Relaxed structures: CrNbO4

Biaxial strain was applied to CrNbO4 in the (001) plane. Positive strain is tensile. The atoms and the rest of the lattice relaxed, so that the only stress is the imposed one.

CrNbO4 (I-4m2), +1% biaxial strain in the (001) plane, spin-polarized, relaxed in r2SCAN (VASP):
{"group": "I-4m2", "cell": {"a": 3.938, "c": 9.372}, "sites": [["Cr", "2c", 0, 0.5, 0.25], ["Nb", "2b", 0, 0, 0.5], ["O", "4e", 0, 0, 0.2903], ["O", "4f", 0, 0.5, 0.0367]]}

CrNbO4 (I-4m2), +1% biaxial strain in the (001) plane, spin-polarized, relaxed in PBEsol (Quantum ESPRESSO):
{"group": "I-4m2", "cell": {"a": 3.914, "c": 9.354}, "sites": [["Cr", "2c", 0, 0.5, 0.25], ["Nb", "2b", 0, 0, 0.5], ["O", "4e", 0, 0, 0.2894], ["O", "4f", 0, 0.5, 0.0385]]}

CrNbO4 (I-4m2), +2% biaxial strain in the (001) plane, spin-polarized, relaxed in r2SCAN (VASP):
{"group": "I-4m2", "cell": {"a": 3.977, "c": 9.288}, "sites": [["Cr", "2c", 0, 0.5, 0.25], ["Nb", "2b", 0, 0, 0.5], ["O", "4e", 0, 0, 0.2891], ["O", "4f", 0, 0.5, 0.0351]]}

CrNbO4 (I-4m2), +2% biaxial strain in the (001) plane, spin-polarized, relaxed in PBEsol (Quantum ESPRESSO):
{"group": "I-4m2", "cell": {"a": 3.952, "c": 9.258}, "sites": [["Cr", "2c", 0, 0.5, 0.25], ["Nb", "2b", 0, 0, 0.5], ["O", "4e", 0, 0, 0.2881], ["O", "4f", 0, 0.5, 0.0366]]}

CrNbO4 (I-4m2), +3% biaxial strain in the (001) plane, spin-polarized, relaxed in r2SCAN (VASP):
{"group": "I-4m2", "cell": {"a": 4.016, "c": 9.213}, "sites": [["Cr", "2c", 0, 0.5, 0.25], ["Nb", "2b", 0, 0, 0.5], ["O", "4e", 0, 0, 0.2881], ["O", "4f", 0, 0.5, 0.0338]]}

CrNbO4 (I-4m2), +3% biaxial strain in the (001) plane, spin-polarized, relaxed in PBEsol (Quantum ESPRESSO):
{"group": "I-4m2", "cell": {"a": 3.991, "c": 9.178}, "sites": [["Cr", "2c", 0, 0.5, 0.25], ["Nb", "2b", 0, 0, 0.5], ["O", "4e", 0, 0, 0.287], ["O", "4f", 0, 0.5, 0.035]]}

CrNbO4 (I-4m2), +3% biaxial strain in the (001) plane, other dimensions held, spin-polarized, relaxed in r2SCAN (VASP):
{"group": "I-4m2", "cell": {"a": 4.016, "c": 9.465}, "sites": [["Cr", "2c", 0, 0.5, 0.25], ["Nb", "2b", 0, 0, 0.5], ["O", "4e", 0, 0, 0.2925], ["O", "4f", 0, 0.5, 0.0373]]}

CrNbO4 (I-4m2), +3% biaxial strain in the (001) plane, other dimensions held, spin-polarized, relaxed in PBEsol (Quantum ESPRESSO):
{"group": "I-4m2", "cell": {"a": 3.991, "c": 9.453}, "sites": [["Cr", "2c", 0, 0.5, 0.25], ["Nb", "2b", 0, 0, 0.5], ["O", "4e", 0, 0, 0.2919], ["O", "4f", 0, 0.5, 0.0389]]}
